Relaxed structures: KMgF3

Hydrostatic pressure was applied to KMgF3. The atoms and the lattice relaxed at each pressure.

KMgF3 (Pm-3m), relaxed in PBEsol (VASP):
{"group": "Pm-3m", "cell": {"a": 3.985}, "sites": [["F", "3d", 0, 0, 0.5], ["K", "1b", 0.5, 0.5, 0.5], ["Mg", "1a", 0, 0, 0]]}

KMgF3 (Pm-3m), relaxed in PBEsol+D3(BJ) (GPAW):
{"group": "Pm-3m", "cell": {"a": 3.955}, "sites": [["F", "3d", 0, 0, 0.5], ["K", "1b", 0.5, 0.5, 0.5], ["Mg", "1a", 0, 0, 0]]}

KMgF3 (Pm-3m), relaxed in PBE (CP2K):
{"group": "Pm-3m", "cell": {"a": 4.08}, "sites": [["F", "3d", 0, 0, 0.5], ["K", "1b", 0.5, 0.5, 0.5], ["Mg", "1a", 0, 0, 0]]}

KMgF3 (Pm-3m), at 3 GPa, relaxed in PBEsol (VASP):
{"group": "Pm-3m", "cell": {"a": 3.936}, "sites": [["F", "3d", 0, 0, 0.5], ["K", "1b", 0.5, 0.5, 0.5], ["Mg", "1a", 0, 0, 0]]}

KMgF3 (Pm-3m), at 3 GPa, relaxed in PBEsol+D3(BJ) (GPAW):
{"group": "Pm-3m", "cell": {"a": 3.909}, "sites": [["F", "3d", 0, 0, 0.5], ["K", "1b", 0.5, 0.5, 0.5], ["Mg", "1a", 0, 0, 0]]}

KMgF3 (Pm-3m), at 3 GPa, relaxed in PBE (CP2K):
{"group": "Pm-3m", "cell": {"a": 4.022}, "sites": [["F", "3d", 0, 0, 0.5], ["K", "1b", 0.5, 0.5, 0.5], ["Mg", "1a", 0, 0, 0]]}

KMgF3 (Pm-3m), at 6 GPa, relaxed in PBEsol (VASP):
{"group": "Pm-3m", "cell": {"a": 3.894}, "sites": [["F", "3d", 0, 0, 0.5], ["K", "1b", 0.5, 0.5, 0.5], ["Mg", "1a", 0, 0, 0]]}

KMgF3 (Pm-3m), at 6 GPa, relaxed in PBEsol+D3(BJ) (GPAW):
{"group": "Pm-3m", "cell": {"a": 3.87}, "sites": [["F", "3d", 0, 0, 0.5], ["K", "1b", 0.5, 0.5, 0.5], ["Mg", "1a", 0, 0, 0]]}

KMgF3 (Pm-3m), at 6 GPa, relaxed in PBE (CP2K):
{"group": "Pm-3m", "cell": {"a": 3.974}, "sites": [["F", "3d", 0, 0, 0.5], ["K", "1b", 0.5, 0.5, 0.5], ["Mg", "1a", 0, 0, 0]]}

KMgF3 (Pm-3m), at 9 GPa, relaxed in PBEsol (VASP):
{"group": "Pm-3m", "cell": {"a": 3.858}, "sites": [["F", "3d", 0, 0, 0.5], ["K", "1b", 0.5, 0.5, 0.5], ["Mg", "1a", 0, 0, 0]]}

KMgF3 (Pm-3m), at 9 GPa, relaxed in PBEsol+D3(BJ) (GPAW):
{"group": "Pm-3m", "cell": {"a": 3.835}, "sites": [["F", "3d", 0, 0, 0.5], ["K", "1b", 0.5, 0.5, 0.5], ["Mg", "1a", 0, 0, 0]]}

KMgF3 (Pm-3m), at 9 GPa, relaxed in PBE (CP2K):
{"group": "Pm-3m", "cell": {"a": 3.932}, "sites": [["F", "3d", 0, 0, 0.5], ["K", "1b", 0.5, 0.5, 0.5], ["Mg", "1a", 0, 0, 0]]}
